KLuFe6O8 (R-3)

The starting structure is that of NaLuPd6O8 (Pm-3), with Pd replaced by Fe, and Na replaced by K.

Method
VASP relaxed the atoms and the lattice in PBE+U, with PBE PAW potentials (O, K_sv, Fe_pv, Lu_3), a 520 eV cutoff, Gaussian smearing of 0.05 eV, U = 5.3 eV on Fe d and 4×4×4 k-points along the computed cell's own vectors. r2SCAN was run once at that geometry, with no U, from the same starting spins. The spins are collinear and spin–orbit coupling is left out, so no moment has an orbital part. An atom's moment is the part within a sphere round it, so the atoms' moments needn't add up to the cell's. In a test, such moments on V to Ni lay typically 0.2 to 0.4 μB from measured ordered moments. In a test, a search of spin orders like the one below ended with antiparallel spins for three in four known antiferromagnets, and with parallel ones for seven in eight ferromagnets.

Computing times, on virtual CPUs of a shared server
Method | k-points | Work | Runs | Total CPU time
PBE+U (VASP) | 4×4×4 | 1 cell of 16 atoms, relaxed | 6 | 82 min
r2SCAN (VASP) | 4×4×4 | 1 cell of 16 atoms, fixed geometry | 1 | 17 min
A total includes any relaxation, mostly from another method's geometry, and further runs for band edges, spin states, other properties or references, whose cells and meshes can differ.

The relaxed crystal lies within 0.1 Å of the higher symmetry Pm-3. In a test of crystals so near a higher symmetry, about one in twenty had stopped over 1 meV per atom short of its minimum. With the Lu_3 pseudopotential, Lu's bonds to O and F come out up to about 1% shorter than in all-electron runs with the same functional, and volumes up to 4% smaller. The PBE+U formation energy is against the pure elements, each relaxed by the same method but with no U on Fe. It includes the fitted corrections of Wang et al. (2021) that the Materials Project uses: −0.687 eV for each O and −2.256 eV for each Fe. In a test on known compounds, such values lay typically 0.05 eV per atom from measured enthalpies, and over 0.18 in one case of ten. It doesn't show whether the crystal is stable against other compounds.

Results
Net spin moment of the 16-atom cell: PBE+U gives 0.00 μB, r2SCAN gives 0.00 μB
Formation energy: PBE+U gives −1.791 eV/atom
Volume: PBE+U gives 12.35 Å³ per atom

In PBE+U the state given has antiparallel spins that cancel, and a gap at the computed k-points. Its spins started with sizes of 5 μB on Fe. The crystal was first relaxed from a start with parallel spins, and two other patterns of signs were then tried at that geometry. The lower lay 53 meV per atom of Fe below the first state, so it was relaxed in its turn and is the one given. The first had parallel spins, with a net moment of 24.00 μB for this cell. An order that wasn't tried may lie lower. The relaxation kept the symmetry of the atoms and their starting spins. Any distortions of under 0.02 Å were then averaged out. The crystal started in the space group Pm-3 and ended in R-3. That change may belong to this one state at 0 K, and need not be seen in a sample.

Structure
The crystal is trigonal (R-3). Its 16-atom cell in fractional coordinates:
a, b, c = 5.825, 5.825, 5.825 Å; α, β, γ = 90.11°, 90.11°, 90.11°
O 0.233 0.7649 0.2363
O 0.7649 0.2363 0.233
O 0.2363 0.233 0.7649
O 0.7659 0.7659 0.7659
O 0.767 0.2351 0.7637
O 0.2351 0.7637 0.767
O 0.7637 0.767 0.2351
O 0.2341 0.2341 0.2341
K 0.5 0.5 0.5
Fe 0.7523 0.4996 0.0006
Fe 0.4996 0.0006 0.7523
Fe 0.0006 0.7523 0.4996
Fe 0.5004 0.9994 0.2477
Fe 0.9994 0.2477 0.5004
Fe 0.2477 0.5004 0.9994
Lu 0 0 0

Spin moments in μB, in the same order of atoms:
PBE+U: −0.04 −0.04 −0.04 0.12 0.04 0.04 0.04 −0.12 0.00 3.74 3.74 3.74 −3.74 −3.74 −3.74 0.00
r2SCAN: −0.06 −0.06 −0.06 0.20 0.06 0.06 0.06 −0.20 0.00 3.62 3.62 3.62 −3.62 −3.62 −3.62 0.00